Crystal record: Cu2CdSiTe3S (Pc)

This crystal was modelled from Cu2CdSiS4 (Pmn21) by replacing 75% of the S by Te in an ordered pattern.

We optimised the atoms and lattice with plane-wave HSE06 in VASP, keeping the symmetry. For comparison we relaxed it with r2SCAN (VASP).

Computing times, on virtual CPUs of a shared AMD EPYC server
Method | k-points | One run
HSE06 (VASP) | 2×2×2 | 9.8 min on 16 CPUs
r2SCAN (VASP) | 3×4×4 | 5.6 min on 16 CPUs
HSE12s (VASP) | 2×2×2 | 5.7 min on 16 CPUs
One run is the wall time to compute the 16-atom cell from scratch, at fixed geometry with those k-points, plus any analysis of its bands, orbitals and charges, which differs between methods. Semilocal runs correct the energies, forces and stresses of HSE06 (VASP) for a coarse k-mesh, and a single run's time leaves them out.

Spin-orbit coupling is left out of the properties listed below, though the crystal holds Te. The formation energy's elemental references include the S8 molecule. The HSE06 k-mesh is coarse, which can put its gap about 0.1 eV off.

The crystal is monoclinic (Pc). Its primitive cell in fractional coordinates:
a, b, c = 8.361, 7.166, 6.899 Å; α, β, γ = 90°, 90.87°, 90°
Si 0.0173 0.3158 0.0177
Si 0.5173 0.6842 0.5177
Te 0.0012 0.6566 0.1057
Te 0.5012 0.3434 0.6057
Te 0.9978 0.2919 0.6522
Te 0.4978 0.7081 0.1522
Te 0.2749 0.859 0.6384
Te 0.7749 0.141 0.1384
S 0.226 0.1736 0.1299
S 0.726 0.8264 0.6299
Cu 0.2439 0.8685 0.0158
Cu 0.2467 0.1835 0.4641
Cu 0.7467 0.8165 0.9641
Cu 0.7439 0.1315 0.5158
Cd 0.9922 0.66 0.515
Cd 0.4922 0.34 0.015

At 0 K, the machine-learned potential SevenNet-l3i5+D3(BJ) finds no imaginary vibration in a supercell of 32 atoms. Its HSE06 energy of mixing from Cu2CdSiS4 and Cu2CdSiTe4 in the Pmn21 structure is +28 meV/atom.

Property | Method and value
Band gap (eV) | HSE06 gives 1.36, r2SCAN gives 0.74
Formation energy (eV/atom) | HSE06 gives −0.366, r2SCAN gives −0.309
Volume per atom (Å³) | HSE06 gives 25.83, r2SCAN gives 25.59

In HSE06 the gap is direct; the valence edge is mainly Te p and Cu d. Local-orbital LDA in the program GPAW disagrees on the band gap, giving 0.23 eV. PBEsol in the program Quantum ESPRESSO disagrees on the band gap, giving 0.39 eV.